Relaxed structures: CoNiCu

Films of CoNiCu with (11-20) faces were cut to different thicknesses. Each has the bulk's composition, and bare surfaces. The in-plane lattice was held at the bulk's, and all atoms relaxed.

The (11-20) surface of CoNiCu (P3m1), 3.8 Å film, spin-polarized, relaxed in PBE (VASP):
9
Lattice="6.2068 0 0 0 4.3363 0 0 0 15.5036" pbc="T T F"
Cu 4.146 0.723 6.501
Ni 2.017 3.603 6.596
Co 0.042 2.179 6.654
Co 0.031 0.001 7.752
Ni 2.071 1.431 7.752
Cu 4.106 2.901 7.752
Co 0.042 2.179 8.849
Ni 2.017 3.603 8.908
Cu 4.146 0.723 9.003

The (11-20) surface of CoNiCu (P3m1), 5.0 Å film, spin-polarized, relaxed in PBE (VASP):
12
Lattice="6.2068 0 0 0 4.3363 0 0 0 16.7553" pbc="T T F"
Cu 4.14 0.731 6.51
Ni 2.016 3.596 6.604
Co 0.042 2.178 6.695
Co 0.043 0 7.702
Ni 2.053 1.429 7.712
Cu 4.12 2.907 7.695
Ni 2.053 3.597 9.044
Cu 4.12 0.739 9.061
Co 0.043 2.168 9.053
Co 0.042 0.01 10.06
Ni 2.016 1.428 10.152
Cu 4.14 2.899 10.245

The (11-20) surface of CoNiCu (P3m1), 6.3 Å film, spin-polarized, relaxed in PBE (VASP):
15
Lattice="6.2068 0 0 0 4.3363 0 0 0 18.0071" pbc="T T F"
Cu 4.141 0.721 6.497
Ni 2.013 3.606 6.618
Co 0.044 2.172 6.68
Co 0.038 0.005 7.743
Ni 2.056 1.436 7.712
Cu 4.122 2.898 7.693
Cu 4.13 0.73 9.004
Co 0.041 2.178 9.004
Ni 2.034 3.601 9.004
Co 0.038 0.005 10.265
Ni 2.056 1.436 10.295
Cu 4.122 2.898 10.314
Co 0.044 2.172 11.327
Ni 2.013 3.606 11.389
Cu 4.141 0.721 11.51
